Tetragonal LuCo2BGe from first principles

LuCo2BGe was modelled from LaCo2BGe (I4mm) by replacing La by Lu.

Method
The geometry is from r2SCAN (our DFT code, 500 eV cutoff) under symmetry constraints. Values from PBEsol (our DFT code) follow a separate relaxation.

Computing times, on virtual CPUs of a shared AMD EPYC server
Method | k-points | One run
r2SCAN (our DFT code) | 10×10×10 | 60 s on 1 CPU
PBEsol (our DFT code) | 10×10×10 | 44 s on 1 CPU
MS2 (GPAW) | 10×10×10 | not given
r2SCAN-L (VASP) | 10×10×10 | not given
HSE06 (our DFT code) | 8×8×8 | 50 s on 4 CPUs
One run is the wall time to compute the 5-atom cell from scratch, at fixed geometry with those k-points, plus any analysis of its bands, orbitals and charges, which differs between methods.

The properties listed below are for a state with no moment on Co. The plasma energy is the unscreened one, from the bands' slopes on the Fermi surface, which was sampled on a fine grid of its own, and not on the k-mesh. It is not the plasmon's energy, which is shifted by transitions between bands. Among metals that have been measured, Drude fits to optical data mostly come within 10% of such values for simple and noble metals. They are up to about 40% lower for transition metals and their compounds, and lower still for strongly correlated ones. The mean over directions is a root mean square, and can be far from the value in any one direction: here the values in the basal plane and along c differ by a factor of up to 1.6. The resistivity is only the part that phonons cause in a perfect, ordered crystal, by the Boltzmann equation with harmonic phonons and no thermal expansion. In tests, half of 74 compounds measured 1.1 to 2 times r2SCAN's value, or 1.2 to 2.1 times PBEsol's, in part from their defects. A quarter measured more, carbides often several times as much, and a few about a third less than was computed. The mean over directions is the inverse of the mean conductivity, and is near a polycrystal's value.

Structure
The crystal is tetragonal (I4mm). Its primitive cell in extended XYZ format, in Å:
5
Lattice="0 -3.6863 0 -3.6863 0 0 1.8432 -1.8432 -4.6977" pbc="T T T"
B 0 -3.686 -3.501
Co -1.843 -3.686 -2.595
Co 0 -1.843 -2.595
Ge -1.843 -1.843 -1.215
Lu -1.843 -1.843 -4.691

Stability
At 0 K, r2SCAN finds no imaginary vibration in a supercell of 320 atoms.

Properties
Method | Formation energy (eV/atom) | Volume per atom (Å³) | Resistivity from phonons at 300 K (mean over directions), in μΩ cm | Drude plasma energy (mean over directions), in eV
r2SCAN | −0.498 | 12.77 | 13.1 | 4.81
PBEsol | −0.610 | 12.53 | 11.2 | 4.84

It has no band gap in r2SCAN. It has none in HSE06 either.